Relaxed structures: HfNbCuSi2

In HfNbCuSi2, one Nb atom in 6 was replaced by Zr, Ta or W. All runs used one cell of 30 atoms, in which the atoms and the lattice relaxed.

HfNbCuSi2 (C2/m), relaxed in r2SCAN:
{"group": "C2/m", "cell": {"a": 9.676, "b": 3.8, "c": 9.351, "beta": 118.65}, "sites": [["Cu", "4i", 0.2082, 0.5, 0.8439], ["Hf", "4i", 0.0137, 0, 0.1822], ["Nb", "4i", 0.1921, 0, 0.6045], ["Si", "4i", 0.0329, 0.5, 0.3946], ["Si", "4i", 0.1437, 0.5, 0.0665]]}

HfNbCuSi2 (C2/m), relaxed in PBEsol:
{"group": "C2/m", "cell": {"a": 9.622, "b": 3.788, "c": 9.293, "beta": 118.52}, "sites": [["Cu", "4i", 0.2079, 0.5, 0.8427], ["Hf", "4i", 0.0134, 0, 0.1821], ["Nb", "4i", 0.1915, 0, 0.6041], ["Si", "4i", 0.0338, 0.5, 0.3944], ["Si", "4i", 0.1443, 0.5, 0.0668]]}

HfNbCuSi2 (C2/m), relaxed in HSE06:
{"group": "C2/m", "cell": {"a": 9.701, "b": 3.804, "c": 9.356, "beta": 118.86}, "sites": [["Cu", "4i", 0.2076, 0.5, 0.8441], ["Hf", "4i", 0.0151, 0, 0.1833], ["Nb", "4i", 0.1925, 0, 0.6043], ["Si", "4i", 0.0345, 0.5, 0.3959], ["Si", "4i", 0.1433, 0.5, 0.0674]]}

Zr substituting for Nb in HfNbCuSi2 (C2/m), 1 in 6, relaxed in r2SCAN:
30
Lattice="4.8605 5.7018 0.0098 -4.8605 5.7018 -0.0098 -4.4891 0 8.2407" pbc="T T T"
Si 1.09 1.894 0.548
Si 1.09 9.51 0.548
Si 1.103 5.702 0.563
Cu 2.133 3.792 1.278
Cu -2.727 5.702 1.297
Cu 2.133 7.611 1.278
Hf -0.682 3.81 1.499
Hf -5.552 5.702 1.49
Hf -0.682 7.593 1.499
Si -1.477 1.939 3.223
Nb -3.652 3.811 3.248
Nb -3.652 7.592 3.248
Si -1.477 9.464 3.223
Si -1.447 5.702 3.257
Nb 1.21 5.702 3.268
Si -3.043 1.917 4.985
Nb -0.843 3.794 4.981
Zr -5.714 5.702 4.965
Si -2.997 5.702 5.005
Nb -0.843 7.609 4.981
Si -3.043 9.486 4.985
Hf 1.049 5.702 6.746
Hf -3.786 3.802 6.762
Hf -3.786 7.602 6.762
Cu -6.625 3.805 6.956
Cu -1.748 5.702 6.973
Cu -6.625 7.598 6.956
Si -5.581 1.907 7.685
Si -5.578 5.702 7.715
Si -5.581 9.496 7.685

Zr substituting for Nb in HfNbCuSi2 (C2/m), 1 in 6, relaxed in PBEsol:
30
Lattice="4.833 5.6808 0.0138 -4.833 5.6808 -0.0138 -4.4567 0 8.1962" pbc="T T T"
Si 1.089 1.887 0.548
Si 1.089 9.475 0.548
Si 1.101 5.681 0.561
Cu 2.12 3.778 1.284
Cu -2.712 5.681 1.298
Cu 2.12 7.583 1.284
Hf -0.679 3.796 1.49
Hf -5.521 5.681 1.477
Hf -0.679 7.566 1.49
Si -1.455 1.929 3.207
Nb -3.625 3.797 3.231
Si -1.425 5.681 3.239
Nb -3.625 7.564 3.231
Si -1.455 9.432 3.207
Nb 1.212 5.681 3.255
Zr -5.68 5.681 4.936
Si -3.03 1.909 4.959
Nb -0.838 3.779 4.954
Si -2.984 5.681 4.977
Nb -0.838 7.582 4.954
Si -3.03 9.452 4.959
Hf -3.76 3.789 6.724
Hf 1.05 5.681 6.714
Hf -3.76 7.572 6.724
Cu -6.582 3.791 6.907
Cu -1.731 5.681 6.927
Cu -6.582 7.571 6.907
Si -5.548 1.9 7.641
Si -5.548 9.461 7.641
Si -5.547 5.681 7.672

Zr substituting for Nb in HfNbCuSi2 (C2/m), 1 in 6, relaxed in HSE06:
30
Lattice="4.8713 5.7096 0.0042 -4.8713 5.7096 -0.0042 -4.5086 0 8.234" pbc="T T T"
Si 1.083 1.897 0.553
Si 1.097 5.71 0.569
Si 1.083 9.523 0.553
Cu 2.142 3.797 1.271
Cu -2.729 5.71 1.297
Cu 2.142 7.622 1.271
Hf -0.679 3.817 1.506
Hf -5.559 5.71 1.504
Hf -0.679 7.603 1.506
Si -1.475 1.945 3.23
Si -1.475 9.475 3.23
Nb -3.668 3.815 3.25
Si -1.444 5.71 3.267
Nb 1.203 5.71 3.265
Nb -3.668 7.604 3.25
Si -3.064 1.919 4.97
Nb -0.846 3.799 4.973
Zr -5.732 5.71 4.96
Si -3.023 5.71 4.991
Nb -0.846 7.62 4.973
Si -3.064 9.501 4.97
Hf 1.036 5.71 6.726
Hf -3.807 3.805 6.751
Hf -3.807 7.614 6.751
Cu -6.652 3.811 6.956
Cu -1.766 5.71 6.966
Cu -6.652 7.608 6.956
Si -5.595 1.91 7.672
Si -5.59 5.71 7.702
Si -5.595 9.509 7.672

Ta substituting for Nb in HfNbCuSi2 (C2/m), 1 in 6, relaxed in r2SCAN:
30
Lattice="4.8345 5.6989 0.0018 -4.8345 5.6989 -0.0018 -4.4786 0 8.1991" pbc="T T T"
Si 1.093 1.9 0.546
Si 1.091 5.699 0.547
Si 1.093 9.498 0.546
Cu 2.122 3.8 1.284
Cu -2.712 5.699 1.278
Cu 2.122 7.598 1.284
Hf -0.684 3.798 1.494
Hf -5.518 5.699 1.494
Hf -0.684 7.6 1.494
Si -1.449 1.901 3.236
Nb -3.633 3.804 3.247
Si -1.451 5.699 3.235
Nb 1.207 5.699 3.246
Nb -3.633 7.593 3.247
Si -1.449 9.497 3.236
Si -3.03 1.899 4.964
Nb -0.85 3.801 4.957
Ta -5.682 5.699 4.954
Si -3.032 5.699 4.967
Nb -0.85 7.597 4.957
Si -3.03 9.499 4.964
Hf -3.794 3.799 6.705
Hf 1.04 5.699 6.707
Hf -3.794 7.599 6.705
Cu -6.596 3.803 6.91
Cu -1.767 5.699 6.921
Cu -6.596 7.595 6.91
Si -5.568 5.699 7.649
Si -5.571 1.901 7.653
Si -5.571 9.497 7.653

Ta substituting for Nb in HfNbCuSi2 (C2/m), 1 in 6, relaxed in PBEsol:
30
Lattice="4.8073 5.6842 0.0078 -4.8073 5.6842 -0.0078 -4.443 0 8.1527" pbc="T T T"
Si 1.093 1.896 0.548
Si 1.089 5.684 0.547
Si 1.093 9.472 0.548
Cu 2.11 3.792 1.288
Cu -2.699 5.684 1.279
Cu 2.11 7.577 1.288
Hf -0.682 3.789 1.484
Hf -5.487 5.684 1.479
Hf -0.682 7.58 1.484
Si -1.429 1.897 3.216
Nb -3.606 3.786 3.229
Si -1.428 5.684 3.215
Nb 1.209 5.684 3.234
Nb -3.606 7.582 3.229
Si -1.429 9.471 3.216
Si -3.017 1.893 4.938
Nb -0.844 3.792 4.927
Ta -5.648 5.684 4.919
Si -3.017 5.684 4.937
Nb -0.844 7.576 4.927
Si -3.017 9.475 4.938
Hf -3.762 3.79 6.668
Hf 1.046 5.684 6.678
Hf -3.762 7.578 6.668
Cu -6.547 3.793 6.858
Cu -1.745 5.684 6.875
Cu -6.547 7.576 6.858
Si -5.534 1.895 7.606
Si -5.533 5.684 7.603
Si -5.534 9.473 7.606

Ta substituting for Nb in HfNbCuSi2 (C2/m), 1 in 6, relaxed in HSE06:
30
Lattice="4.8476 5.7057 -0.0043 -4.8476 5.7057 0.0043 -4.501 0 8.1944" pbc="T T T"
Si 1.088 1.902 0.551
Si 1.086 5.706 0.552
Si 1.088 9.51 0.551
Cu 2.132 3.804 1.277
Cu -2.714 5.706 1.279
Cu 2.132 7.607 1.277
Hf -0.679 3.803 1.501
Hf -5.526 5.706 1.508
Hf -0.679 7.608 1.501
Si -1.449 1.906 3.243
Nb -3.651 3.809 3.248
Si -1.448 5.706 3.244
Nb 1.202 5.706 3.242
Nb -3.651 7.602 3.248
Si -1.449 9.506 3.243
Si -3.055 1.902 4.95
Nb -0.855 3.806 4.95
Ta -5.699 5.706 4.952
Si -3.053 5.706 4.955
Nb -0.855 7.605 4.95
Si -3.055 9.509 4.95
Hf -3.821 3.803 6.694
Hf 1.026 5.706 6.688
Hf -3.821 7.608 6.694
Cu -6.63 3.807 6.912
Cu -1.786 5.706 6.918
Cu -6.63 7.604 6.912
Si -5.588 1.903 7.644
Si -5.586 5.706 7.64
Si -5.588 9.508 7.644

W substituting for Nb in HfNbCuSi2 (C2/m), 1 in 6, relaxed in r2SCAN:
30
Lattice="4.8219 5.6994 -0.008 -4.8219 5.6994 0.008 -4.4835 0 8.1821" pbc="T T T"
Si 1.092 1.905 0.547
Si 1.082 5.699 0.535
Si 1.092 9.494 0.547
Cu 2.117 3.807 1.282
Cu -2.705 5.699 1.268
Cu 2.117 7.592 1.282
Hf -0.689 3.793 1.491
Hf -5.501 5.699 1.506
Hf -0.689 7.605 1.491
Nb -3.619 3.791 3.244
Si -1.453 5.699 3.223
Nb 1.208 5.699 3.227
Nb -3.619 7.607 3.244
Si -1.433 1.874 3.252
Si -1.433 9.525 3.252
Nb -0.862 3.812 4.948
Si -3.067 5.699 4.942
Nb -0.862 7.586 4.948
Si -3.036 1.89 4.955
W -5.67 5.699 4.958
Si -3.036 9.508 4.955
Hf -3.806 3.795 6.678
Hf 1.03 5.699 6.685
Hf -3.806 7.604 6.678
Cu -6.595 3.797 6.9
Cu -1.79 5.699 6.893
Cu -6.595 7.602 6.9
Si -5.573 1.894 7.643
Si -5.575 5.699 7.615
Si -5.573 9.505 7.643

W substituting for Nb in HfNbCuSi2 (C2/m), 1 in 6, relaxed in PBEsol:
30
Lattice="4.7963 5.6836 -0.0006 -4.7963 5.6836 0.0006 -4.4471 0 8.1346" pbc="T T T"
Si 1.092 1.9 0.548
Si 1.083 5.684 0.538
Si 1.092 9.468 0.548
Cu 2.106 3.796 1.288
Cu -2.691 5.684 1.267
Cu 2.106 7.571 1.288
Hf -0.684 3.783 1.482
Hf -5.471 5.684 1.489
Hf -0.684 7.584 1.482
Si -1.413 1.872 3.231
Nb -3.591 3.782 3.225
Si -1.432 5.684 3.203
Nb 1.209 5.684 3.216
Nb -3.591 7.585 3.225
Si -1.413 9.495 3.231
Si -3.024 1.887 4.926
Nb -0.855 3.804 4.919
W -5.635 5.684 4.92
Si -3.049 5.684 4.915
Nb -0.855 7.563 4.919
Si -3.024 9.48 4.926
Hf -3.774 3.785 6.641
Hf -3.774 7.582 6.641
Hf 1.036 5.684 6.654
Cu -6.547 3.787 6.845
Cu -1.767 5.684 6.849
Cu -6.547 7.58 6.845
Si -5.537 1.889 7.594
Si -5.538 5.684 7.568
Si -5.537 9.478 7.594

W substituting for Nb in HfNbCuSi2 (C2/m), 1 in 6, relaxed in HSE06:
30
Lattice="4.8351 5.7051 -0.016 -4.8351 5.7051 0.016 -4.5093 0 8.1779" pbc="T T T"
Si 1.076 5.705 0.539
Si 1.087 1.906 0.551
Si 1.087 9.504 0.551
Cu 2.127 3.811 1.274
Cu -2.708 5.705 1.269
Cu 2.127 7.599 1.274
Hf -0.685 3.797 1.499
Hf -5.511 5.705 1.523
Hf -0.685 7.613 1.499
Nb -3.638 3.797 3.246
Si -1.449 5.705 3.232
Nb 1.205 5.705 3.221
Nb -3.638 7.613 3.246
Si -1.433 1.876 3.261
Si -1.433 9.534 3.261
Si -3.066 1.895 4.941
Nb -0.87 3.815 4.942
Si -3.089 5.705 4.928
Nb -0.87 7.595 4.942
Si -3.066 9.515 4.941
W -5.686 5.705 4.961
Hf -3.835 3.8 6.666
Hf 1.013 5.705 6.663
Hf -3.835 7.611 6.666
Cu -6.633 3.8 6.904
Cu -1.813 5.705 6.89
Cu -6.633 7.61 6.904
Si -5.593 1.896 7.634
Si -5.596 5.705 7.607
Si -5.593 9.514 7.634
